Relaxed structures: Y2HfTiO7

In Y2HfTiO7, every Ti atom was replaced by Ge, Zr or Nb. Each began in the structure of Y2HfTiO7, and the atoms and the lattice relaxed within its symmetry.

Y2HfTiO7 (Cm), unstable to distortion according to a learned potential, relaxed in PBE:
{"group": "Cm", "cell": {"a": 26.036, "b": 3.734, "c": 5.876, "beta": 94.37}, "sites": [["Hf", "2a", 0.0659, 0, 0.2986], ["Hf", "2a", 0.1619, 0, 0.8021], ["O", "2a", 0.0198, 0, 0.5688], ["O", "2a", 0.0379, 0.5, 0.2241], ["O", "2a", 0.0833, 0, 0.965], ["O", "2a", 0.1336, 0, 0.4457], ["O", "2a", 0.1346, 0.5, 0.7825], ["O", "2a", 0.203, 0, 0.1135], ["O", "2a", 0.228, 0, 0.6291], ["O", "2a", 0.2824, 0.5, 0.0409], ["O", "2a", 0.3008, 0.5, 0.4975], ["O", "2a", 0.3562, 0, 0.1894], ["O", "2a", 0.3693, 0.5, 0.8522], ["O", "2a", 0.4106, 0.5, 0.4209], ["O", "2a", 0.4522, 0, 0.7078], ["O", "2a", 0.4703, 0.5, 0.0506], ["Ti", "2a", 0.3404, 0.5, 0.259], ["Ti", "2a", 0.4328, 0.5, 0.766], ["Y", "2a", 0.0439, 0.5, 0.8253], ["Y", "2a", 0.2184, 0.5, 0.3267], ["Y", "2a", 0.3042, 0, 0.8195], ["Y", "2a", 0.4505, 0, 0.3059]]}

Y2HfGeO7 (Cm), unstable to distortion according to a learned potential, relaxed in PBE:
{"group": "Cm", "cell": {"a": 26.365, "b": 3.652, "c": 5.899, "beta": 95.98}, "sites": [["Ge", "2a", 0.3409, 0.5, 0.2757], ["Ge", "2a", 0.4286, 0.5, 0.7677], ["Hf", "2a", 0.0677, 0, 0.2899], ["Hf", "2a", 0.1632, 0, 0.7978], ["O", "2a", 0.0183, 0, 0.5446], ["O", "2a", 0.0379, 0.5, 0.2109], ["O", "2a", 0.0817, 0, 0.9575], ["O", "2a", 0.133, 0.5, 0.7772], ["O", "2a", 0.1349, 0, 0.4399], ["O", "2a", 0.2025, 0, 0.1143], ["O", "2a", 0.2281, 0, 0.6357], ["O", "2a", 0.2856, 0.5, 0.054], ["O", "2a", 0.3009, 0.5, 0.5048], ["O", "2a", 0.3585, 0, 0.2019], ["O", "2a", 0.3674, 0.5, 0.8571], ["O", "2a", 0.4097, 0.5, 0.4359], ["O", "2a", 0.4517, 0, 0.7092], ["O", "2a", 0.4665, 0.5, 0.0462], ["Y", "2a", 0.0429, 0.5, 0.8153], ["Y", "2a", 0.2201, 0.5, 0.3314], ["Y", "2a", 0.3069, 0, 0.8202], ["Y", "2a", 0.4531, 0, 0.304]]}

Y2HfZrO7 (Cm), unstable to distortion according to a learned potential, relaxed in r2SCAN:
{"group": "Cm", "cell": {"a": 26.49, "b": 3.836, "c": 5.844, "beta": 93.8}, "sites": [["Hf", "2a", 0.0597, 0, 0.2834], ["Hf", "2a", 0.1619, 0, 0.8038], ["O", "2a", 0.0158, 0, 0.5619], ["O", "2a", 0.0394, 0.5, 0.2088], ["O", "2a", 0.0829, 0, 0.9532], ["O", "2a", 0.1199, 0, 0.4808], ["O", "2a", 0.1408, 0.5, 0.8187], ["O", "2a", 0.2004, 0, 0.118], ["O", "2a", 0.2229, 0, 0.6108], ["O", "2a", 0.277, 0.5, 0.0214], ["O", "2a", 0.297, 0.5, 0.4923], ["O", "2a", 0.3649, 0.5, 0.8626], ["O", "2a", 0.366, 0, 0.1827], ["O", "2a", 0.4122, 0.5, 0.4381], ["O", "2a", 0.46, 0, 0.7305], ["O", "2a", 0.4724, 0.5, 0.0987], ["Y", "2a", 0.0535, 0.5, 0.8052], ["Y", "2a", 0.22, 0.5, 0.3026], ["Y", "2a", 0.2978, 0, 0.7805], ["Y", "2a", 0.4552, 0, 0.3244], ["Zr", "2a", 0.3443, 0.5, 0.2295], ["Zr", "2a", 0.4359, 0.5, 0.7833]]}

Y2HfNbO7 (Cm), unstable to distortion according to a learned potential, relaxed in r2SCAN:
{"group": "Cm", "cell": {"a": 27.45, "b": 3.941, "c": 5.497, "beta": 91.25}, "sites": [["Hf", "2a", 0.05, 0, 0.2818], ["Hf", "2a", 0.1596, 0, 0.7788], ["Nb", "2a", 0.3455, 0.5, 0.2468], ["Nb", "2a", 0.4484, 0.5, 0.7559], ["O", "2a", 0.0178, 0, 0.6225], ["O", "2a", 0.0397, 0.5, 0.2069], ["O", "2a", 0.0891, 0, 0.97], ["O", "2a", 0.1094, 0, 0.4991], ["O", "2a", 0.1479, 0.5, 0.8393], ["O", "2a", 0.2151, 0, 0.5364], ["O", "2a", 0.2161, 0, 0.0377], ["O", "2a", 0.2857, 0.5, 0.0056], ["O", "2a", 0.2916, 0.5, 0.5113], ["O", "2a", 0.3478, 0, 0.2427], ["O", "2a", 0.3899, 0.5, 0.9681], ["O", "2a", 0.4071, 0.5, 0.4587], ["O", "2a", 0.4538, 0, 0.7725], ["O", "2a", 0.4782, 0.5, 0.1179], ["Y", "2a", 0.0634, 0.5, 0.7991], ["Y", "2a", 0.226, 0.5, 0.2653], ["Y", "2a", 0.2812, 0, 0.7769], ["Y", "2a", 0.4366, 0, 0.1981]]}

Y2HfZrO7 (Cm), held on the lattice of Y2HfTiO7, relaxed in PBE:
{"group": "Cm", "cell": {"a": 26.036, "b": 3.734, "c": 5.876, "beta": 94.37}, "sites": [["Hf", "2a", 0.0654, 0, 0.2918], ["Hf", "2a", 0.1617, 0, 0.7964], ["O", "2a", 0.0209, 0, 0.5681], ["O", "2a", 0.0403, 0.5, 0.2145], ["O", "2a", 0.0848, 0, 0.9596], ["O", "2a", 0.1324, 0, 0.44], ["O", "2a", 0.1352, 0.5, 0.7706], ["O", "2a", 0.2, 0, 0.1065], ["O", "2a", 0.2246, 0, 0.6114], ["O", "2a", 0.2747, 0.5, 0.0319], ["O", "2a", 0.2959, 0.5, 0.4982], ["O", "2a", 0.3605, 0.5, 0.8591], ["O", "2a", 0.367, 0, 0.1769], ["O", "2a", 0.4125, 0.5, 0.4452], ["O", "2a", 0.4593, 0, 0.7323], ["O", "2a", 0.4713, 0.5, 0.0995], ["Y", "2a", 0.0493, 0.5, 0.8194], ["Y", "2a", 0.2154, 0.5, 0.3179], ["Y", "2a", 0.2983, 0, 0.7916], ["Y", "2a", 0.4563, 0, 0.3301], ["Zr", "2a", 0.3417, 0.5, 0.239], ["Zr", "2a", 0.4321, 0.5, 0.791]]}

Y2HfZrO7 (Cm), held on the lattice of Y2HfTiO7, relaxed in r2SCAN:
{"group": "Cm", "cell": {"a": 25.732, "b": 3.734, "c": 5.786, "beta": 93.7}, "sites": [["Hf", "2a", 0.0656, 0, 0.2926], ["Hf", "2a", 0.1612, 0, 0.7975], ["O", "2a", 0.0203, 0, 0.5715], ["O", "2a", 0.0415, 0.5, 0.2201], ["O", "2a", 0.0851, 0, 0.9577], ["O", "2a", 0.1331, 0, 0.4356], ["O", "2a", 0.1353, 0.5, 0.7643], ["O", "2a", 0.2005, 0, 0.1033], ["O", "2a", 0.2244, 0, 0.6081], ["O", "2a", 0.2741, 0.5, 0.0354], ["O", "2a", 0.2953, 0.5, 0.5059], ["O", "2a", 0.3609, 0.5, 0.8625], ["O", "2a", 0.3665, 0, 0.1796], ["O", "2a", 0.4132, 0.5, 0.4398], ["O", "2a", 0.4586, 0, 0.729], ["O", "2a", 0.4745, 0.5, 0.0937], ["Y", "2a", 0.0487, 0.5, 0.8201], ["Y", "2a", 0.2137, 0.5, 0.3234], ["Y", "2a", 0.2975, 0, 0.796], ["Y", "2a", 0.4562, 0, 0.3254], ["Zr", "2a", 0.3411, 0.5, 0.242], ["Zr", "2a", 0.4327, 0.5, 0.7879]]}
